Relaxed structures: MgTe

One point defect at a time was put into MgTe: Te vacancy; Mg vacancy. The perfect cell has 54 atoms. Its lattice was held, and the atoms relaxed.

A neutral Te vacancy in MgTe (Fm-3m), 54-atom cell, relaxed in PBE:
{"group": "Fm-3m", "cell": {"a": 17.926}, "sites": [["Mg", "4b", 0, 0, 0.5], ["Mg", "24e", 0, 0, 0.1756], ["Mg", "32f", 0.1669, 0.1669, 0.1669], ["Mg", "48i", 0, 0.1671, 0.3329], ["Te", "24e", 0, 0, 0.3356], ["Te", "32f", 0.1663, 0.1663, 0.3337], ["Te", "48h", 0, 0.1643, 0.1643]]}

A neutral Mg vacancy in MgTe (Fm-3m), 54-atom cell, relaxed in PBE:
{"group": "Fm-3m", "cell": {"a": 17.926}, "sites": [["Mg", "24e", 0, 0, 0.3324], ["Mg", "32f", 0.1662, 0.1662, 0.3338], ["Mg", "48h", 0, 0.1641, 0.1641], ["Te", "4b", 0, 0, 0.5], ["Te", "24e", 0, 0, 0.1711], ["Te", "32f", 0.1671, 0.1671, 0.1671], ["Te", "48i", 0, 0.1679, 0.3321]]}
